Relaxed structures: NbN

One point defect at a time was put into NbN: N vacancy; Nb vacancy; N interstitial. The perfect cell has 36 atoms. Its lattice was held, and the atoms relaxed.

A neutral N vacancy in NbN (P63/mmc), 36-atom cell, relaxed in PBE:
{"group": "R-3m", "cell": {"a": 8.949, "c": 16.709}, "sites": [["N", "3a", 0, 0, 0], ["N", "6c", 0, 0, 0.1673], ["N", "6c", 0, 0, 0.3352], ["N", "18f", 0, 0.3339, 0], ["N", "18g", 0, 0.3352, 0.5], ["Nb", "18h", 0.1081, 0.5541, 0.2486], ["Nb", "18h", 0.1105, 0.5552, 0.9171], ["Nb", "18h", 0.1108, 0.5554, 0.5833]]}

A neutral N interstitial in NbN (P63/mmc), 36-atom cell, relaxed in PBE:
{"group": "C2/m", "cell": {"a": 12.279, "b": 8.949, "c": 7.597, "beta": 112.26}, "sites": [["N", "2d", 0, 0.5, 0.5], ["N", "4g", 0, 0.3299, 0], ["N", "4h", 0, 0.1725, 0.5], ["N", "4i", 0.0527, 0, 0.0724], ["N", "4i", 0.1655, 0, 0.833], ["N", "4i", 0.1657, 0.5, 0.3317], ["N", "8j", 0.1632, 0.3359, 0.8278], ["N", "8j", 0.1711, 0.1695, 0.3417], ["Nb", "4i", 0.0329, 0, 0.3228], ["Nb", "4i", 0.1382, 0.5, 0.028], ["Nb", "4i", 0.1925, 0.5, 0.6346], ["Nb", "8j", 0.029, 0.3333, 0.3042], ["Nb", "8j", 0.1486, 0.1723, 0.0342], ["Nb", "8j", 0.1937, 0.1662, 0.6397]]}
